Relaxed structures: HfTaN2

One point defect at a time was put into HfTaN2: N vacancy; N interstitial. The perfect cell has 36 atoms. Its lattice was held, and the atoms relaxed.

A neutral N vacancy in HfTaN2 (P-6m2), 36-atom cell, relaxed in r2SCAN (VASP):
{"group": "R3m", "cell": {"a": 9.084, "c": 16.667}, "sites": [["Hf", "9b", 0.1093, 0.5546, 0.8354], ["Hf", "9b", 0.1094, 0.5547, 0.5005], ["Hf", "9b", 0.1109, 0.2217, 0.4988], ["N", "3a", 0, 0, 0.0824], ["N", "3a", 0, 0, 0.4096], ["N", "3a", 0, 0, 0.5855], ["N", "3a", 0, 0, 0.7473], ["N", "3a", 0, 0, 0.9195], ["N", "18c", 0.0002, 0.3335, 0.4146], ["N", "18c", 0.0007, 0.3382, 0.2529], ["Ta", "9b", 0.22, 0.44, 0.9975], ["Ta", "9b", 0.2216, 0.1108, 0.0008], ["Ta", "9b", 0.2221, 0.4441, 0.3333]]}

A neutral N vacancy in HfTaN2 (P-6m2), 36-atom cell, relaxed in PBEsol (VASP):
{"group": "R3m", "cell": {"a": 9.046, "c": 16.533}, "sites": [["Hf", "9b", 0.1092, 0.5546, 0.8348], ["Hf", "9b", 0.1097, 0.5549, 0.5004], ["Hf", "9b", 0.111, 0.2219, 0.499], ["N", "3a", 0, 0, 0.0822], ["N", "3a", 0, 0, 0.4097], ["N", "3a", 0, 0, 0.5856], ["N", "3a", 0, 0, 0.747], ["N", "3a", 0, 0, 0.9197], ["N", "18c", 0.0001, 0.3334, 0.4144], ["N", "18c", 0.0006, 0.3371, 0.2529], ["Ta", "9b", 0.2201, 0.4403, 0.9981], ["Ta", "9b", 0.2219, 0.4437, 0.3332], ["Ta", "9b", 0.2219, 0.1109, 0.0007]]}

A neutral N interstitial in HfTaN2 (P-6m2), 36-atom cell, relaxed in r2SCAN (VASP):
{"group": "R3m", "cell": {"a": 9.084, "c": 16.667}, "sites": [["Hf", "9b", 0.2156, 0.4311, 0.7236], ["Hf", "9b", 0.2203, 0.4407, 0.0538], ["Hf", "9b", 0.2203, 0.4407, 0.3884], ["N", "3a", 0, 0, 0.0918], ["N", "9b", 0.0752, 0.5376, 0.8138], ["N", "9b", 0.109, 0.2179, 0.6357], ["N", "9b", 0.1095, 0.2189, 0.8084], ["N", "9b", 0.11, 0.2201, 0.3016], ["N", "9b", 0.1105, 0.2211, 0.4741], ["N", "9b", 0.1105, 0.5553, 0.6362], ["Ta", "3a", 0, 0, 0.2146], ["Ta", "3a", 0, 0, 0.555], ["Ta", "3a", 0, 0, 0.89], ["Ta", "18c", 0.002, 0.3375, 0.2234]]}

A neutral N interstitial in HfTaN2 (P-6m2), 36-atom cell, relaxed in PBEsol (VASP):
{"group": "R3m", "cell": {"a": 9.046, "c": 16.533}, "sites": [["Hf", "9b", 0.2157, 0.4313, 0.7236], ["Hf", "9b", 0.2211, 0.4423, 0.3883], ["Hf", "9b", 0.2212, 0.4424, 0.0537], ["N", "3a", 0, 0, 0.0924], ["N", "9b", 0.0766, 0.5383, 0.8134], ["N", "9b", 0.1088, 0.2175, 0.6353], ["N", "9b", 0.1094, 0.2188, 0.8089], ["N", "9b", 0.1101, 0.2203, 0.3014], ["N", "9b", 0.1108, 0.2216, 0.4741], ["N", "9b", 0.1109, 0.5554, 0.6365], ["Ta", "3a", 0, 0, 0.2152], ["Ta", "3a", 0, 0, 0.5545], ["Ta", "3a", 0, 0, 0.8902], ["Ta", "18c", 0.0017, 0.3372, 0.2234]]}
